Crystal record: ScNbPS2 (R3m)

This crystal was built from ScNbPTe2 (R3m; itself made from Zr2PTe2 by substitution) by replacing Te by S.

How was it computed?
Structure relaxed by PBE+D3(BJ) in the program VASP.

Computing times, on virtual CPUs of a shared server
Method | k-points | One run
PBE+D3(BJ) (VASP) | 11×11×11 | 5.9 min on 1 CPU
r2SCAN+rVV10 (VASP) | 11×11×11 | 8.3 min on 4 CPUs
One run is the wall time to compute the 5-atom cell from scratch, at fixed geometry with those k-points, plus any analysis of its bands, orbitals and charges, which differs between methods.

The density of states is a broadened average over interpolated bands, and can be 20% or more from the value at the Fermi level itself. The formation energy's elemental references include orthorhombic P and the S8 molecule.

Where are the atoms?
The crystal is trigonal (R3m). Its primitive cell in POSCAR format:
ScNbPS2
1.0
1.7513 3.0334 0
-1.7513 3.0334 0
0 -2.0223 8.7423
P Sc Nb S
1 1 1 2
Direct
0.9975 0.9975 0.9926
0.3964 0.3964 0.1891
0.6066 0.6066 0.8198
0.2172 0.2172 0.6516
0.7823 0.7823 0.3469

What does the calculation predict?
Property | PBE+D3(BJ)
Formation energy (eV/atom) | −1.287
Volume per atom (Å³) | 18.58
Density of states at E_F (states/eV per atom) | 0.45

It has no band gap in PBE+D3(BJ), and the states at the Fermi level are mainly Nb d.